Relaxed structures from a DFT study of Si (Fd-3m) with Sb on 1.85% of the Si sites (9.2×10²⁰ cm⁻³); periodic array of neutral dopants, at the undoped r2SCAN lattice

They can include metastable forms, forms that only their symmetry keeps from distorting, and reference structures, such as a clean host or a free molecule. Many lattices were held, and may come from another functional.

A doped cell (Si53Sb), relaxed in r2SCAN on the undoped crystal's lattice:
{"group": "F-43m", "cell": {"a": 16.333}, "sites": [["Sb", "4b", 0, 0, 0.5], ["Si", "4c", 0.25, 0.25, 0.25], ["Si", "16e", 0.0832, 0.0832, 0.9168], ["Si", "16e", 0.0902, 0.0902, 0.5902], ["Si", "16e", 0.1664, 0.1664, 0.8336], ["Si", "16e", 0.1667, 0.1667, 0.1667], ["Si", "24f", 0, 0, 0.1663], ["Si", "24g", 0.0838, 0.25, 0.75], ["Si", "48h", 0.001, 0.1682, 0.3318], ["Si", "48h", 0.0832, 0.0832, 0.2494]]}
